Crystal record: CaLuSeS (R3m)

CaLuSeS was built from CaYSeS (R3m) by replacing Y by Lu.

Our DFT code relaxed the cell in r2SCAN, with our DFT code's soft PAW datasets, plane waves to 500 eV, Gaussian smearing of 0.1 eV. A copy was also relaxed with the hybrid HSE06 (our DFT code) and PBEsol (our DFT code).

Computing times, on virtual CPUs of a shared AMD EPYC server
Method | k-points | One run
r2SCAN (our DFT code) | 10×10×10 | 60 s on 1 CPU
r2SCAN (VASP) | 10×10×10 | not given
PBEsol (our DFT code) | 10×10×10 | 37 s on 1 CPU
r2SCAN+SOC (our DFT code) | 10×10×10 | 1.9 min on 1 CPU
TM (VASP) | 10×10×10 | not given
HSE06 (our DFT code) | 8×8×8 | 52 s on 4 CPUs
HSE12s (our DFT code) | 8×8×8 | 64 s on 4 CPUs
One run is the wall time to compute the 4-atom cell from scratch, at fixed geometry with those k-points, plus any analysis of its bands, orbitals and charges, which differs between methods.

The formation energy's elemental references include the S8 molecule. HSE06 tends to make a metal's bands too wide and its moments too large, so a GGA is often nearer to measurement. The density of states is a broadened average over interpolated bands, and can be 20% or more from the value at the Fermi level itself.

data_CaLuSeS
_symmetry_space_group_name_H-M 'R3m'
_symmetry_Int_Tables_number 160
_cell_length_a 3.95
_cell_length_b 3.95
_cell_length_c 19.759
_cell_angle_alpha 90
_cell_angle_beta 90
_cell_angle_gamma 120
loop_
_atom_site_label
_atom_site_fract_x
_atom_site_fract_y
_atom_site_fract_z
S1 0 0 0.7494
Ca1 0 0 0
Se1 0 0 0.2413
Lu1 0 0 0.4907

Property | Method and value
Formation energy (eV/atom) | r2SCAN gives −2.161, HSE06 gives −2.047, PBEsol gives −1.965
Volume per atom (Å³) | r2SCAN gives 22.25, HSE06 gives 22.36, PBEsol gives 21.53
Bulk modulus (GPa) | HSE06 gives 74, PBEsol gives 76
Density of states at E_F (states/eV per atom) | r2SCAN gives 0.32, HSE06 gives 0.29, PBEsol gives 0.32
Shear modulus (GPa) | HSE06 gives 49, PBEsol gives 49
Debye temperature from elasticity (K) | HSE06 gives 333, PBEsol gives 332

It has no band gap in r2SCAN, and the states at the Fermi level are mainly Lu d. It has none in HSE06 or HSE12s either.

At 0 K, r2SCAN finds no imaginary vibration at the zone centre.